Relaxed structures: MgMnSe2O8

One point defect at a time was put into MgMnSe2O8: O vacancy (site 2 of 2); Se vacancy (site 1 of 2); Mg-on-Se antisite (site 2 of 2). The perfect cell has 36 atoms. Its lattice was held, and the atoms relaxed.

MgMnSe2O8 (I-4m2), spin-polarized, relaxed in r2SCAN (VASP):
{"group": "I-4m2", "cell": {"a": 6.801, "c": 6.096}, "sites": [["Mg", "2a", 0, 0, 0], ["Mn", "2c", 0, 0.5, 0.25], ["O", "8i", 0, 0.1853, 0.3236], ["O", "8i", 0, 0.3122, 0.922], ["Se", "2b", 0, 0, 0.5], ["Se", "2d", 0, 0.5, 0.75]]}

MgMnSe2O8 (I-4m2), spin-polarized, relaxed in PBEsol (VASP):
{"group": "I-4m2", "cell": {"a": 6.801, "c": 6.082}, "sites": [["Mg", "2a", 0, 0, 0], ["Mn", "2c", 0, 0.5, 0.25], ["O", "8i", 0, 0.1868, 0.3204], ["O", "8i", 0, 0.3123, 0.9257], ["Se", "2b", 0, 0, 0.5], ["Se", "2d", 0, 0.5, 0.75]]}

A neutral O vacancy (site 2 of 2) in MgMnSe2O8 (I-4m2), 36-atom cell, spin-polarized, relaxed in r2SCAN (VASP):
35
Lattice="0 6.8014 0 6.8014 0 0 -3.4007 3.4007 -9.144" pbc="T T T"
Se 0 6.743 -9.138
Mg 3.401 9.763 -9.142
O 3.401 7.805 -8.741
O 0 8.027 -8.098
O 0 5.497 -8.05
Mn 0 3.364 -7.658
Se 3.401 6.569 -7.545
O -2.162 3.383 -7.269
O 2.162 3.383 -7.269
O -2.126 6.977 -6.492
O 2.126 6.977 -6.492
Se 3.401 3.443 -6.151
Mg 0 6.889 -6.08
O 0 2.222 -5.663
O 0 4.779 -5.576
O 3.401 4.781 -5.201
O 3.401 2.271 -4.977
Se 0 3.474 -4.578
Mn 3.401 6.92 -4.633
O -1.262 6.949 -4.021
O 1.262 6.949 -4.021
O -1.274 3.431 -3.521
O 1.274 3.431 -3.521
Mg 3.401 3.334 -3.019
Se 0 6.933 -2.961
O 3.401 1.219 -2.575
O 3.401 5.446 -2.613
O 0 5.59 -1.968
O 0 1.326 -1.796
Mn 0 3.474 -1.57
Se 3.401 6.716 -1.561
O 2.137 3.299 -1.068
O 4.664 3.299 -1.068
O 2.124 6.722 -0.508
O 4.677 6.722 -0.508

A neutral O vacancy (site 2 of 2) in MgMnSe2O8 (I-4m2), 36-atom cell, spin-polarized, relaxed in PBEsol (VASP):
35
Lattice="0 6.8008 0 6.8008 0 0 -3.4004 3.4004 -9.1233" pbc="T T T"
Se 0 6.739 -9.115
Mg 3.4 9.754 -9.117
O 3.4 7.772 -8.746
O 0 8.035 -8.058
O 0 5.481 -8.011
Mn 0 3.359 -7.651
Se 3.4 6.546 -7.517
O -2.152 3.387 -7.278
O 2.152 3.387 -7.278
O -2.129 6.982 -6.454
O 2.129 6.982 -6.454
Se 3.4 3.448 -6.14
Mg 0 6.894 -6.048
O 0 2.233 -5.681
O 0 4.789 -5.573
O 3.4 4.797 -5.172
O 3.4 2.262 -4.951
Se 0 3.478 -4.567
Mn 3.4 6.935 -4.629
O -1.27 6.959 -4.033
O 1.27 6.959 -4.033
O -1.273 3.426 -3.489
O 1.273 3.426 -3.489
Mg 3.4 3.338 -3.009
Se 0 6.938 -2.952
O 3.4 1.218 -2.595
O 3.4 5.446 -2.637
O 0 5.571 -1.956
O 0 1.335 -1.76
Mn 0 3.466 -1.566
Se 3.4 6.712 -1.563
O 2.128 3.298 -1.085
O 4.673 3.298 -1.085
O 2.124 6.72 -0.49
O 4.677 6.72 -0.49

A neutral Mg-on-Se antisite (site 2 of 2) in MgMnSe2O8 (I-4m2), 36-atom cell, spin-polarized, relaxed in r2SCAN (VASP):
36
Lattice="0 6.8014 0 6.8014 0 0 -3.4007 3.4007 -9.144" pbc="T T T"
O 3.089 5.42 -8.901
Se 0.02 6.611 -8.869
Mg 3.823 7.001 -7.935
O 0.523 7.868 -7.902
O 0.208 5.334 -7.84
Mn -0.046 3.178 -7.687
O -2.553 3.006 -7.489
O 1.838 3.596 -6.627
O -1.614 6.915 -6.461
O 2.623 6.758 -6.356
Mg 0.624 6.617 -6.167
Se 3.374 3.383 -6.136
O -0.489 2.763 -5.638
Mn 3.974 6.649 -5.284
O 3.932 4.722 -5.218
O 3.582 2.219 -4.963
O -0.034 5.212 -4.962
O 0.881 7.591 -4.469
Se 0.001 3.693 -4.36
O 5.086 7.031 -3.738
O 1.428 3.394 -3.632
Se -0.109 7.073 -3.284
O -1.167 3.522 -3.154
Mg 3.409 3.193 -3.089
O 2.934 1.153 -2.478
O 3.268 5.273 -2.528
O 0.348 5.791 -2.389
O -0.053 1.371 -2.02
Se 3.285 6.617 -1.596
Mn 6.203 3.013 -1.154
O 4.337 3.011 -1.134
O 4.641 6.734 -0.631
O 2.143 6.535 -0.359
Mg -0.011 6.622 -0.443
O 1.926 3.442 -0.301
O 6.401 4.528 -0.299

A neutral Mg-on-Se antisite (site 2 of 2) in MgMnSe2O8 (I-4m2), 36-atom cell, spin-polarized, relaxed in PBEsol (VASP):
36
Lattice="0 6.8008 0 6.8008 0 0 -3.4004 3.4004 -9.1233" pbc="T T T"
O 3.124 5.458 -8.855
Se 0.019 6.632 -8.858
Mg 3.822 7.139 -7.907
O 0.558 7.899 -7.885
O 0.189 5.342 -7.807
Mn 0.085 3.205 -7.714
O -2.685 9.584 -7.515
O 1.802 3.634 -6.587
O -1.585 6.938 -6.432
O 2.633 6.746 -6.319
Mg 0.629 6.64 -6.159
Se 3.357 3.334 -6.128
O -0.522 2.867 -5.733
Mn 4.004 6.603 -5.289
O 3.983 4.697 -5.239
O 3.579 2.182 -4.931
O -0.029 5.279 -4.897
O 0.797 7.691 -4.485
Se 0.007 3.707 -4.379
O 1.447 3.401 -3.656
O 5.036 6.973 -3.699
Se -0.124 7.047 -3.286
O -1.157 3.484 -3.161
Mg 3.424 3.163 -3.086
O 2.889 1.126 -2.473
O 3.28 5.227 -2.46
O 0.424 5.789 -2.378
O -0.086 1.333 -1.975
Se 3.281 6.606 -1.568
O 4.344 2.954 -1.154
Mn 6.199 2.987 -1.147
O 4.642 6.754 -0.572
O 6.37 4.531 -0.368
Mg 0.006 6.624 -0.443
O 1.917 3.5 -0.316
O 2.161 6.545 -0.282
